Relaxed structures: HfPd2P2

Films of HfPd2P2 with (11-20) faces were cut to different thicknesses. Each has the bulk's composition, and bare surfaces. Indices refer to the conventional cell of the ordered crystal (P-3m1). The in-plane lattice was held at the bulk's, and all atoms relaxed.

HfPd2P2 (P-3m1), relaxed in PBEsol (GPAW):
{"group": "P-3m1", "cell": {"a": 3.895, "c": 6.112}, "sites": [["Hf", "1a", 0, 0, 0], ["P", "2d", "1/3", "2/3", 0.7624], ["Pd", "2d", "1/3", "2/3", 0.3554]]}

HfPd2P2 (P-3m1), relaxed in r2SCAN-L (VASP):
{"group": "P-3m1", "cell": {"a": 3.917, "c": 6.226}, "sites": [["Hf", "1a", 0, 0, 0], ["P", "2d", "1/3", "2/3", 0.7673], ["Pd", "2d", "1/3", "2/3", 0.3568]]}

The (11-20) surface of HfPd2P2 (P-3m1), 3.9 Å film, relaxed in r2SCAN (VASP):
10
Lattice="6.2028 0 0 0 6.7526 0 0 0 14.9478" pbc="T T F"
P 1.471 1.233 6.419
P 4.732 5.52 6.419
Pd 3.961 1.022 6.631
Pd 2.242 5.731 6.631
Hf 0 3.376 6.852
Hf 0 0 8.095
Pd 2.242 2.354 8.317
Pd 3.961 4.398 8.317
P 4.732 2.143 8.529
P 1.471 4.609 8.529

The (11-20) surface of HfPd2P2 (P-3m1), 3.9 Å film, relaxed in PBEsol (GPAW):
10
Lattice="6.1118 0 0 0 6.7465 0 0 0 14.9478" pbc="T T F"
P 1.451 1.218 6.41
P 4.66 5.528 6.41
Pd 3.908 1.027 6.631
Pd 2.204 5.719 6.631
Hf 0 3.373 6.824
Hf 0 0 8.124
Pd 2.204 2.346 8.317
Pd 3.908 4.401 8.317
P 4.66 2.155 8.538
P 1.451 4.591 8.538

The (11-20) surface of HfPd2P2 (P-3m1), 5.8 Å film, relaxed in r2SCAN (VASP):
15
Lattice="6.2028 0 0 0 6.7526 0 0 0 16.8955" pbc="T T F"
P 1.399 1.223 6.421
P 4.803 5.529 6.421
Pd 3.975 0.999 6.61
Pd 2.228 5.753 6.61
Hf 0 3.376 6.846
Hf 0 0 8.448
Pd 2.248 2.182 8.448
P 4.664 2.18 8.448
P 1.539 4.573 8.448
Pd 3.954 4.571 8.448
Hf 0 3.376 10.05
Pd 3.975 0.999 10.285
Pd 2.228 5.753 10.285
P 1.399 1.223 10.474
P 4.803 5.529 10.474

The (11-20) surface of HfPd2P2 (P-3m1), 5.8 Å film, relaxed in PBEsol (GPAW):
15
Lattice="6.1118 0 0 0 6.7465 0 0 0 16.8955" pbc="T T F"
P 1.379 1.203 6.414
P 4.733 5.543 6.414
Pd 3.912 1.009 6.604
Pd 2.199 5.737 6.604
Hf 0 3.373 6.83
Hf 0 0 8.448
Pd 2.198 2.177 8.448
P 4.584 2.189 8.448
P 1.528 4.558 8.448
Pd 3.914 4.57 8.448
Hf 0 3.373 10.065
Pd 3.912 1.009 10.292
Pd 2.199 5.737 10.292
P 1.379 1.203 10.481
P 4.733 5.543 10.481

The (11-20) surface of HfPd2P2 (P-3m1), 7.8 Å film, relaxed in r2SCAN (VASP):
20
Lattice="6.2028 0 0 0 6.7526 0 0 0 18.8433" pbc="T T F"
P 1.42 1.199 6.439
P 4.783 5.554 6.439
Pd 3.954 1.022 6.621
Pd 2.249 5.73 6.621
Hf 0 3.376 6.784
Hf 0 0 8.383
P 4.723 2.241 8.418
P 1.48 4.512 8.418
Pd 2.23 2.233 8.465
Pd 3.973 4.52 8.465
P 1.48 1.136 10.425
Pd 3.973 1.143 10.379
Pd 2.23 5.609 10.379
P 4.723 5.617 10.425
Hf 0 3.376 10.46
Hf 0 0 12.059
Pd 2.249 2.354 12.222
Pd 3.954 4.399 12.222
P 4.783 2.178 12.404
P 1.42 4.575 12.404

The (11-20) surface of HfPd2P2 (P-3m1), 7.8 Å film, relaxed in PBEsol (GPAW):
20
Lattice="6.1118 0 0 0 6.7465 0 0 0 18.8433" pbc="T T F"
P 1.399 1.189 6.43
P 4.712 5.558 6.43
Pd 3.9 1.024 6.62
Pd 2.212 5.723 6.62
Hf 0 3.373 6.769
Hf 0 0 8.404
P 4.645 2.239 8.425
P 1.466 4.507 8.425
Pd 2.189 2.229 8.46
Pd 3.923 4.517 8.46
P 1.466 1.134 10.418
Pd 3.923 1.144 10.383
Hf 0 3.373 10.439
Pd 2.189 5.603 10.383
P 4.645 5.612 10.418
Hf 0 0 12.074
Pd 2.212 2.349 12.224
Pd 3.9 4.397 12.224
P 4.712 2.185 12.414
P 1.399 4.562 12.414

The (11-20) surface of HfPd2P2 (P-3m1), 7.8 Å film, relaxed in r2SCAN-L (VASP):
20
Lattice="6.2309 0 0 0 6.7824 0 0 0 18.8433" pbc="T T F"
P 1.406 1.208 6.421
P 4.825 5.574 6.421
Pd 3.977 1.028 6.6
Pd 2.254 5.755 6.6
Hf 0 3.391 6.775
Hf 0 0 8.366
P 4.763 2.252 8.421
P 1.468 4.53 8.421
Pd 2.246 2.237 8.453
Pd 3.985 4.545 8.453
P 1.468 1.139 10.423
Pd 3.985 1.154 10.39
Pd 2.246 5.629 10.39
P 4.763 5.644 10.423
Hf 0 3.391 10.477
Hf 0 0 12.069
Pd 2.254 2.364 12.243
Pd 3.977 4.419 12.243
P 4.825 2.183 12.422
P 1.406 4.6 12.422
